Relaxed structures: K2W2O7

Films of K2W2O7 with (010) faces were cut to different thicknesses. Each has the bulk's composition, and bare surfaces. The in-plane lattice was held at the bulk's, and all atoms relaxed.

K2W2O7 (P21/c), relaxed in HSE06 (VASP):
{"group": "P2_1/c", "cell": {"a": 3.887, "b": 13.946, "c": 6.022, "beta": 90.3}, "sites": [["K", "4e", 0.4883, 0.6686, 0.674], ["O", "2a", 0, 0, 0], ["O", "4e", 0.0032, 0.0802, 0.5881], ["O", "4e", 0.0046, 0.184, 0.1907], ["O", "4e", 0.4901, 0.5545, 0.2243], ["W", "4e", 0.0472, 0.0646, 0.2833]]}

K2W2O7 (P21/c), relaxed in PBEsol (VASP):
{"group": "P2_1/c", "cell": {"a": 3.863, "b": 13.73, "c": 6.043, "beta": 90.3}, "sites": [["K", "4e", 0.4911, 0.667, 0.669], ["O", "2a", 0, 0, 0], ["O", "4e", 0.0023, 0.1884, 0.1897], ["O", "4e", 0.003, 0.082, 0.5898], ["O", "4e", 0.4898, 0.5548, 0.2237], ["W", "4e", 0.0358, 0.066, 0.284]]}

K2W2O7 (P21/c), relaxed in r2SCAN (VASP):
{"group": "P2_1/c", "cell": {"a": 3.882, "b": 13.699, "c": 6.044, "beta": 90.32}, "sites": [["K", "4e", 0.4903, 0.6679, 0.669], ["O", "2a", 0, 0, 0], ["O", "4e", 0.0031, 0.0823, 0.5884], ["O", "4e", 0.004, 0.1887, 0.1887], ["O", "4e", 0.49, 0.5552, 0.2243], ["W", "4e", 0.0411, 0.0666, 0.2836]]}

K2W2O7 (P21/c), relaxed in LDA (SIESTA):
{"group": "P2_1/c", "cell": {"a": 3.825, "b": 13.219, "c": 5.973, "beta": 90.37}, "sites": [["K", "4e", 0.4925, 0.6661, 0.6645], ["O", "2a", 0, 0, 0], ["O", "4e", 0.001, 0.195, 0.1869], ["O", "4e", 0.0031, 0.0842, 0.5924], ["O", "4e", 0.4896, 0.5564, 0.223], ["W", "4e", 0.0311, 0.0687, 0.2848]]}

The (010) surface of K2W2O7 (P21/c), 6.9 Å film, relaxed in HSE06 (VASP):
11
Lattice="6.0214 -0.0011 0 -0.0183 3.8823 0 0 0 18.1801" pbc="T T F"
O 4.077 0.028 6.543
K 2.052 1.972 6.92
O 0.518 0 7.937
W 4.712 0.16 8.163
O 4.658 1.972 8.35
O 3.011 -0.001 9.09
O 1.345 1.909 9.83
W 1.292 3.721 10.017
O 5.485 3.881 10.243
K 3.951 1.909 11.26
O 1.926 3.853 11.637

The (010) surface of K2W2O7 (P21/c), 6.9 Å film, relaxed in PBEsol (VASP):
11
Lattice="6.043 -0.0027 0 -0.0193 3.8629 0 0 0 18.1801" pbc="T T F"
O 4.082 0.017 6.53
K 2.088 1.953 6.982
O 0.534 0.001 7.928
W 4.735 0.113 8.163
O 4.682 1.961 8.361
O 3.022 -0.001 9.09
O 1.342 1.899 9.819
W 1.289 3.748 10.017
O 5.49 3.859 10.252
K 3.935 1.907 11.198
O 1.941 3.844 11.651

The (010) surface of K2W2O7 (P21/c), 6.9 Å film, relaxed in r2SCAN (VASP):
11
Lattice="6.049 -0.0025 0 -0.0192 3.8768 0 0 0 18.1801" pbc="T T F"
O 4.085 0.023 6.525
K 2.079 1.961 6.97
O 0.522 0 7.924
W 4.734 0.13 8.153
O 4.679 1.968 8.359
O 3.024 -0.001 9.09
O 1.351 1.907 9.821
W 1.296 3.744 10.027
O 5.527 -0.002 10.256
K 3.951 1.913 11.21
O 1.945 3.851 11.655

The (010) surface of K2W2O7 (P21/c), 6.9 Å film, relaxed in LDA (SIESTA):
11
Lattice="5.974 -0.0053 0 -0.0209 3.8249 0 0 0 18.1801" pbc="T T F"
O 4.008 0.007 6.547
K 2.086 1.924 7.082
O 0.544 0.001 7.936
W 4.686 0.073 8.162
O 4.633 1.934 8.376
O 2.987 -0.003 9.09
O 1.321 1.886 9.804
W 1.268 3.746 10.018
O 5.409 3.819 10.244
K 3.867 1.895 11.098
O 1.945 3.813 11.633

The (010) surface of K2W2O7 (P21/c), 13.7 Å film, relaxed in HSE06 (VASP):
22
Lattice="6.0214 -0.0011 0 -0.0183 3.8823 0 0 0 25.0449" pbc="T T F"
O 4.066 0.021 6.515
K 2.064 1.973 6.859
O 0.528 0.009 7.886
W 4.717 0.17 8.131
O 4.657 1.977 8.303
O 3.007 0.002 9.065
O 1.34 1.907 9.796
W 1.289 3.713 9.953
O 5.478 3.872 10.155
K 4.05 1.9 11.372
O 1.831 3.861 11.62
O 4.841 3.86 13.425
K 1.039 1.901 13.673
O 2.467 3.873 14.89
W 4.299 3.713 15.091
O 4.35 1.906 15.249
O 6.017 0.001 15.98
O 1.647 1.977 16.742
W 1.706 0.171 16.914
O 3.539 0.008 17.159
K 5.075 1.972 18.186
O 1.056 0.021 18.53

The (010) surface of K2W2O7 (P21/c), 13.7 Å film, relaxed in PBEsol (VASP):
22
Lattice="6.043 -0.0027 0 -0.0193 3.8629 0 0 0 25.0449" pbc="T T F"
O 4.064 0.013 6.528
K 2.097 1.955 6.955
O 0.539 0.005 7.905
W 4.738 0.125 8.155
O 4.68 1.965 8.339
O 3.021 0.001 9.099
O 1.341 1.896 9.819
W 1.29 3.738 9.992
O 5.488 3.855 10.193
K 4.041 1.899 11.351
O 1.841 3.847 11.676
O 4.862 3.846 13.369
K 1.019 1.9 13.694
O 2.466 3.856 14.852
W 4.311 3.737 15.053
O 4.363 1.895 15.226
O 6.042 0 15.946
O 1.659 1.966 16.706
W 1.716 0.127 16.89
O 3.561 0.004 17.14
K 5.119 1.954 18.09
O 1.042 0.014 18.517

The (010) surface of K2W2O7 (P21/c), 13.7 Å film, relaxed in r2SCAN (VASP):
22
Lattice="6.049 -0.0025 0 -0.0192 3.8768 0 0 0 25.0449" pbc="T T F"
O 4.071 0.018 6.531
K 2.09 1.961 6.936
O 0.531 0.005 7.905
W 4.74 0.14 8.154
O 4.678 1.971 8.344
O 3.022 0.001 9.104
O 1.346 1.905 9.83
W 1.295 3.74 10.005
O 5.504 3.868 10.2
K 4.045 1.906 11.361
O 1.85 3.854 11.682
O 4.874 3.853 13.363
K 1.021 1.907 13.684
O 2.48 3.87 14.845
W 4.32 3.739 15.04
O 4.371 1.904 15.215
O 6.047 -0.001 15.941
O 1.654 1.972 16.701
W 1.716 0.141 16.891
O 3.555 0.004 17.14
K 5.115 1.96 18.109
O 1.047 0.019 18.514

The (010) surface of K2W2O7 (P21/c), 13.7 Å film, relaxed in LDA (SIESTA):
22
Lattice="5.974 -0.0053 0 -0.0209 3.8249 0 0 0 25.0449" pbc="T T F"
O 3.983 0.004 6.698
K 2.097 1.927 7.195
O 0.553 0.003 8.055
W 4.694 0.101 8.301
O 4.635 1.943 8.499
O 2.992 -0.001 9.254
O 1.323 1.879 9.956
W 1.272 3.727 10.139
O 5.411 3.815 10.322
K 3.964 1.885 11.383
O 1.829 3.813 11.814
O 4.816 3.81 13.231
K 0.977 1.888 13.662
O 2.424 3.817 14.723
W 4.259 3.724 14.906
O 4.31 1.876 15.089
O 0.005 0.002 15.791
O 1.648 1.946 16.546
W 1.707 0.103 16.744
O 3.54 0 16.99
K 5.084 1.924 17.85
O 0.996 0.007 18.347

The (010) surface of K2W2O7 (P21/c), 20.6 Å film, relaxed in HSE06 (VASP):
33
Lattice="6.0214 -0.0011 0 -0.0183 3.8823 0 0 0 31.9098" pbc="T T F"
O 4.044 3.859 6.419
K 2.061 1.915 6.762
O 0.526 0.008 7.792
W 4.698 3.718 8.035
O 4.656 1.911 8.207
O 3.008 0.003 8.973
O 1.344 1.979 9.709
W 1.311 0.17 9.867
O 5.501 0.001 10.066
K 4.063 1.977 11.298
O 1.857 0.035 11.534
O 4.875 0.024 13.385
K 1.043 1.977 13.599
O 2.482 0.001 14.835
W 4.317 0.178 15.05
O 4.356 1.978 15.194
O 0 0 15.955
O 1.647 1.903 16.716
W 1.686 3.703 16.86
O 3.521 3.88 17.075
K 4.96 1.905 18.311
O 1.128 3.858 18.525
O 4.146 3.846 20.376
K 1.94 1.904 20.612
O 0.502 3.88 21.844
W 4.692 3.711 22.043
O 4.659 1.902 22.201
O 2.995 3.878 22.937
O 1.347 1.97 23.703
W 1.305 0.163 23.875
O 5.477 3.873 24.118
K 3.942 1.966 25.148
O 1.959 0.022 25.49

The (010) surface of K2W2O7 (P21/c), 20.6 Å film, relaxed in PBEsol (VASP):
33
Lattice="6.043 -0.0027 0 -0.0193 3.8629 0 0 0 31.9098" pbc="T T F"
O 4.053 3.849 6.514
K 2.105 1.915 6.941
O 0.547 0.01 7.891
W 4.727 3.744 8.141
O 4.688 1.902 8.326
O 3.03 0.004 9.085
O 1.351 1.97 9.808
W 1.318 0.126 9.979
O 5.517 -0.001 10.182
K 4.054 1.955 11.348
O 1.872 0.027 11.663
O 4.897 0.013 13.365
K 1.017 1.956 13.658
O 2.48 0 14.828
W 4.328 0.133 15.047
O 4.366 1.967 15.203
O 0 0 15.955
O 1.658 1.893 16.707
W 1.696 3.727 16.863
O 3.543 3.861 17.082
K 5.006 1.904 18.252
O 1.126 3.847 18.544
O 4.152 3.834 20.246
K 1.97 1.905 20.562
O 0.506 3.861 21.728
W 4.705 3.734 21.931
O 4.672 1.89 22.102
O 2.994 3.856 22.825
O 1.336 1.958 23.584
W 1.296 0.116 23.768
O 5.476 3.85 24.019
K 3.919 1.945 24.969
O 1.971 0.012 25.396

The (010) surface of K2W2O7 (P21/c), 20.6 Å film, relaxed in r2SCAN (VASP):
33
Lattice="6.049 -0.0025 0 -0.0192 3.8768 0 0 0 31.9098" pbc="T T F"
O 4.059 3.86 6.539
K 2.099 1.922 6.951
O 0.538 0.013 7.911
W 4.73 3.741 8.161
O 4.686 1.912 8.353
O 3.03 0.007 9.109
O 1.357 1.98 9.837
W 1.324 0.149 10.012
O 5.534 0.001 10.209
K 4.057 1.967 11.376
O 1.882 0.035 11.688
O 4.908 0.019 13.367
K 1.017 1.967 13.656
O 2.493 -0.001 14.825
W 4.335 0.15 15.041
O 4.374 1.973 15.202
O 0 0 15.955
O 1.655 1.901 16.708
W 1.695 3.724 16.869
O 3.556 -0.002 17.085
K 5.013 1.907 18.253
O 1.122 3.855 18.543
O 4.148 3.84 20.221
K 1.973 1.907 20.534
O 0.496 3.873 21.701
W 4.706 3.725 21.898
O 4.673 1.894 22.073
O 3 3.868 22.801
O 1.343 1.963 23.556
W 1.3 0.134 23.749
O 5.492 3.861 23.999
K 3.931 1.952 24.958
O 1.971 0.014 25.371

The (010) surface of K2W2O7 (P21/c), 20.6 Å film, relaxed in LDA (SIESTA):
33
Lattice="5.974 -0.0053 0 -0.0209 3.8249 0 0 0 31.9098" pbc="T T F"
O 3.977 3.812 6.82
K 2.109 1.898 7.317
O 0.568 0.006 8.178
W 4.688 3.726 8.424
O 4.649 1.879 8.622
O 3.007 -0.001 9.376
O 1.339 1.943 10.079
W 1.308 0.091 10.262
O 5.426 3.817 10.448
K 3.983 1.922 11.516
O 1.867 0.015 11.937
O 4.858 0.005 13.374
K 0.974 1.929 13.769
O 2.437 -0.002 14.841
W 4.273 0.106 15.044
O 4.311 1.945 15.21
O 0 0 15.955
O 1.642 1.875 16.699
W 1.68 3.714 16.866
O 3.537 -0.003 17.069
K 4.979 1.89 18.141
O 1.096 3.815 18.535
O 4.086 3.804 19.973
K 1.97 1.897 20.393
O 0.527 0.002 21.462
W 4.645 3.729 21.648
O 4.615 1.877 21.83
O 2.946 3.821 22.534
O 1.304 1.94 23.288
W 1.266 0.094 23.486
O 5.385 3.814 23.731
K 3.844 1.921 24.592
O 1.976 0.008 25.09
